Relaxed structures: MgAl2

One point defect at a time was put into MgAl2: Mg vacancy; Mg interstitial. The perfect cell has 24 atoms. Its lattice was held, and the atoms relaxed.

MgAl2 (P-3m1), relaxed in PBEsol (VASP):
{"group": "P-3m1", "cell": {"a": 2.976, "c": 14.216}, "sites": [["Al", "2c", 0, 0, 0.2353], ["Al", "2d", "1/3", "2/3", 0.0791], ["Mg", "2d", "1/3", "2/3", 0.594]]}

A neutral Mg vacancy in MgAl2 (P-3m1), 24-atom cell, relaxed in PBEsol (VASP):
{"group": "P3m1", "cell": {"a": 5.952, "c": 14.216}, "sites": [["Al", "1a", 0, 0, 0.2359], ["Al", "1a", 0, 0, 0.7642], ["Al", "1b", "1/3", "2/3", 0.0783], ["Al", "1c", "2/3", "1/3", 0.9175], ["Al", "3d", 0.0022, 0.5011, 0.2353], ["Al", "3d", 0.0102, 0.5051, 0.7626], ["Al", "3d", 0.1669, 0.3338, 0.921], ["Al", "3d", 0.3349, 0.1674, 0.0782], ["Mg", "1c", "2/3", "1/3", 0.4081], ["Mg", "3d", 0.167, 0.334, 0.4087], ["Mg", "3d", 0.3341, 0.1671, 0.5948]]}

A neutral Mg interstitial in MgAl2 (P-3m1), 24-atom cell, relaxed in PBEsol (VASP):
{"group": "P-3m1", "cell": {"a": 5.952, "c": 14.216}, "sites": [["Al", "2c", 0, 0, 0.2164], ["Al", "2d", "1/3", "2/3", 0.0788], ["Al", "6i", 0.0231, 0.5115, 0.7789], ["Al", "6i", 0.1678, 0.3355, 0.9281], ["Mg", "1b", 0, 0, 0.5], ["Mg", "2d", "1/3", "2/3", 0.5645], ["Mg", "6i", 0.175, 0.35, 0.3695]]}
